Computed properties of CoSbTe (P213)

This crystal was modelled from IrSbTe (P213) by replacing Ir by Co.

How was it computed?
The geometry is from HSE06 (our DFT code, 420 eV cutoff) under symmetry constraints. Values from r2SCAN (our DFT code) and LDA+U (VASP; U = 4 eV on Co d) follow a separate relaxation.

Computing times, on virtual CPUs of a shared AMD EPYC server
Method | k-points | One run
HSE06 (our DFT code) | 3×3×3 | 61 s on 2 CPUs
r2SCAN (our DFT code) | 4×4×4 | 44 s on 1 CPU
LDA+U (VASP) | 4×4×4 | not given
SCAN (VASP) | 4×4×4 | not given
ωB97X (VASP) | 3×3×3 | not given
One run is the wall time to compute the 12-atom cell from scratch, at fixed geometry with those k-points, plus any analysis of its bands, orbitals and charges, which differs between methods. Semilocal runs correct the energies, forces and stresses of HSE06 (our DFT code) for a coarse k-mesh, and a single run's time leaves them out.

The properties listed below are for a state with no moment on Co. Spin-orbit coupling is left out of the properties listed below, though the crystal holds Sb and Te. The HSE06 k-mesh is coarse, which can put its gap about 0.05 eV off.

Where are the atoms?
The crystal is cubic (P213). Its primitive cell in fractional coordinates:
a, b, c = 6.221, 6.221, 6.221 Å; α, β, γ = 90°, 90°, 90°
Sb 0.6302 0.6302 0.6302
Sb 0.8698 0.3698 0.1302
Sb 0.1302 0.8698 0.3698
Sb 0.3698 0.1302 0.8698
Te 0.3711 0.3711 0.3711
Te 0.1289 0.6289 0.8711
Te 0.8711 0.1289 0.6289
Te 0.6289 0.8711 0.1289
Co 0.9995 0.9995 0.9995
Co 0.5005 0.0005 0.4995
Co 0.4995 0.5005 0.0005
Co 0.0005 0.4995 0.5005

Co has 3 Sb at 2.57 and 3 Te at 2.57 Å.

What is known of its stability?
At 0 K, HSE06 finds no imaginary vibration at the zone centre.

What does the calculation predict?
Property | Method and value
Band gap (eV) | HSE06 gives 0.86, r2SCAN gives 0.49, LDA+U gives 0.19
Formation energy (eV/atom) | HSE06 gives −0.194, r2SCAN gives −0.147
Volume per atom (Å³) | HSE06 gives 20.06, r2SCAN gives 20.34, LDA+U gives 19.11
Harmonic-mean electron mass (m_e) | r2SCAN gives 1.579
Harmonic-mean hole mass (m_e) | r2SCAN gives 0.32

In HSE06 the gap is indirect. ωB97X typically makes a semiconductor's gap 4.2 eV too wide. The hybrid ωB97X in the program VASP disagrees on the band gap, giving 4.73 eV.